Relaxed structures: CsPbBr3

In CsPbBr3, a fraction x of the Pb atoms was replaced by Cd. Every composition used one cell of 20 atoms with 4 of these sites, and the atoms and the lattice relaxed.

Cs4CdPb3Br12 (Im-3m), unstable to distortion according to a learned potential, relaxed in PBEsol (VASP):
{"group": "Im-3m", "cell": {"a": 11.552}, "sites": [["Br", "12d", 0, 0.25, 0.5], ["Br", "12e", 0, 0, 0.2405], ["Cd", "2a", 0, 0, 0], ["Cs", "8c", 0.25, 0.25, 0.25], ["Pb", "6b", 0, 0, 0.5]]}

Cs2CdPbBr6 (P4/mmm), relaxed in r2SCAN (VASP):
{"group": "P4/mmm", "cell": {"a": 8.075, "c": 5.803}, "sites": [["Br", "1a", 0, 0, 0], ["Br", "1c", 0.5, 0.5, 0], ["Br", "4k", 0.2399, 0.2399, 0.5], ["Cd", "1b", 0, 0, 0.5], ["Cs", "2f", 0, 0.5, 0], ["Pb", "1d", 0.5, 0.5, 0.5]]}

Cs2CdPbBr6 (P4/mmm), relaxed in PBEsol (VASP):
{"group": "P4/mmm", "cell": {"a": 7.986, "c": 5.74}, "sites": [["Br", "1a", 0, 0, 0], ["Br", "1c", 0.5, 0.5, 0], ["Br", "4k", 0.2401, 0.2401, 0.5], ["Cd", "1b", 0, 0, 0.5], ["Cs", "2f", 0, 0.5, 0], ["Pb", "1d", 0.5, 0.5, 0.5]]}

Cs4Cd3PbBr12 (Im-3m), relaxed in PBEsol (VASP):
{"group": "Im-3m", "cell": {"a": 11.154}, "sites": [["Br", "12d", 0, 0.25, 0.5], ["Br", "12e", 0, 0, 0.2597], ["Cd", "6b", 0, 0, 0.5], ["Cs", "8c", 0.25, 0.25, 0.25], ["Pb", "2a", 0, 0, 0]]}
